HfTiBrCl7 (P1)

HfTiBrCl7 was built from HfTiCl8 (P2; itself made from HfCl4 by substitution) by replacing 12.5% of the Cl by Br in an ordered pattern.

PBE+D3(BJ): plane-wave DFT (GPAW), gave the structure
HSE06: hybrid DFT (VASP), at the PBE+D3(BJ) geometry
PET-MAD-S 1.6+D3(BJ): machine-learned potential, relaxed for itself

Computing times, on virtual CPUs of a shared server
Method | k-points | One run
PBE+D3(BJ) (GPAW) | 4×3×4 | 4.5 min on 2 CPUs
HSE06 (VASP) | 2×2×2 | not given
PET-MAD-S 1.6+D3(BJ) | n/a | under 1 s on 1 CPU
One run is the wall time to compute the 10-atom cell from scratch, at fixed geometry with those k-points, plus any analysis of its bands, orbitals and charges, which differs between methods.

The formation energy's elemental references include the Br2 molecule.

Triclinic, P1 (No. 1), with a = 6.143 Å, b = 6.310 Å, c = 7.261 Å, α = 90.6°, β = 90.4°, γ = 108.9°
Br (0.742, 0.748, 0.390)
Cl (0.258, 0.271, 0.394), (0.233, 0.757, 0.135), (0.772, 0.242, 0.127), (0.277, 0.252, 0.854), (0.720, 0.737, 0.864), (0.251, 0.717, 0.620), (0.745, 0.281, 0.609)
Ti (0.498, 0.498, 0.668)
Hf (0.004, 0.498, 0.338)

Hf has 1 Br at 2.62 and 5 Cl at 2.33 to 2.64 Å; Ti has 1 Br at 2.71 and 5 Cl at 2.18 to 2.59 Å.

At 0 K, PET-MAD-S 1.6+D3(BJ) finds no imaginary vibration in a supercell of 80 atoms. Its PBE+D3(BJ) energy of mixing from HfTiCl8 and HfTiBr8 in the P2 structure is +4 meV/atom.

Method | Band gap (eV) | Formation energy (eV/atom) | Volume per atom (Å³) | Bulk modulus (GPa)
PBE+D3(BJ) | 2.16 | −1.778 | 26.63 | n/a
HSE06 | 3.44 | n/a | n/a | n/a
PET-MAD-S 1.6+D3(BJ) | n/a | −1.973 | 26.73 | 12

In PBE+D3(BJ) the gap is indirect; the valence edge is mainly Br p and Cl p; the conduction edge is mainly Ti d. mBJ in the program VASP has no result, as it failed a test of convergence.